Trigonal Ca2Y4SO7 from first principles

Ca2Y4SO7 was built from CaIn2O4 (Fd-3m) by replacing 12.5% of the O by S in an ordered pattern, then replacing In by Y.

Method
We optimised the atoms and lattice with plane-wave r2SCAN in our DFT code, keeping the symmetry. We then ran G0W0@r2SCAN (VASP) on the result. For comparison we relaxed it with PBEsol (our DFT code).

Computing times, on virtual CPUs of a shared AMD EPYC server
Method | k-points | One run
r2SCAN (our DFT code) | 5×5×5 | 69 s on 1 CPU
PBEsol (our DFT code) | 5×5×5 | 34 s on 1 CPU
r2SCAN-L (VASP) | 5×5×5 | not given
r2SCAN+D3(BJ)-ATM (our DFT code) | 5×5×5 | 26 s on 1 CPU
HSE06 (our DFT code) | 3×3×3 | 71 s on 1 CPU
DSH (our DFT code) | 3×3×3 | 86 s on 1 CPU
G0W0@r2SCAN (VASP) | 3×3×3 | not given
evGW0@r2SCAN (VASP) | 2×2×2 | not given
G0W0+BSE (VASP) | 4×4×4 | not given
One run is the wall time to compute the 14-atom cell from scratch, at fixed geometry with those k-points, plus any analysis of its bands, orbitals and charges, which differs between methods. One run of DSH (our DFT code) leaves out the run for its permittivity. The time of a method with +BSE in its name includes its semilocal bands and screening, but not the run whose gap it borrows.

The G0W0@r2SCAN gap is rough, as its basis and k-mesh aren't fully converged. The formation energy's elemental references include the S8 molecule.

Structure
The crystal is trigonal (R3m). Its primitive cell in extended XYZ format, in Å:
14
Lattice="-3.4617 -3.4593 4.8939 -3.4617 3.4593 4.8939 -6.921 0 0.0017" pbc="T T T"
S -11.957 0 8.455
O -5.095 0 3.603
O -7.043 -1.915 6.334
O -10.409 1.977 5.963
O -8.432 0 8.758
O -8.958 0 3.626
O -7.043 1.915 6.334
O -10.409 -1.977 5.963
Ca -9.861 0 6.973
Ca -6.968 0 4.927
Y -1.803 0 1.275
Y -3.569 -1.686 3.716
Y -5.255 0 1.331
Y -3.569 1.686 3.716

Properties
Property | r2SCAN | G0W0@r2SCAN | PBEsol
Band gap (eV) | 3.98 | 5.50 | 3.38
Formation energy (eV/atom) | −3.441 | n/a | −3.224
Volume per atom (Å³) | 16.74 | n/a | 16.40
Mean static permittivity | 14.7 | n/a | 15.9
Bulk modulus (GPa) | n/a | n/a | 103

In r2SCAN the gap is direct; the valence edge is mainly S p and O p; the conduction edge is mainly Y d. The self-consistent evGW0@r2SCAN in the program VASP gives a band gap of 5.73 eV. Excitons were added by the Bethe-Salpeter equation (G0W0+BSE, in VASP), on r2SCAN bands moved rigidly to the gap of G0W0@r2SCAN. In tests, such excitons' binding energies lay 10 to 90% above those of published calculations. The ions are held still. In a polar crystal their screening weakens the real binding, at times severalfold if it is well under 1 eV. The equation's k-mesh and limited bands can put its refractive index 5% off, or 10% near the absorption edge. Too narrow a borrowed gap puts the excitons too low by as much, and an index too high. In G0W0+BSE, the lowest direct exciton's binding energy is 0.65 eV and the mean refractive index at 589 nm is 1.97. The binding energy counts from the smallest direct gap, and that exciton is dark or weak.

Stability
At 0 K, r2SCAN finds no imaginary vibration at the zone centre.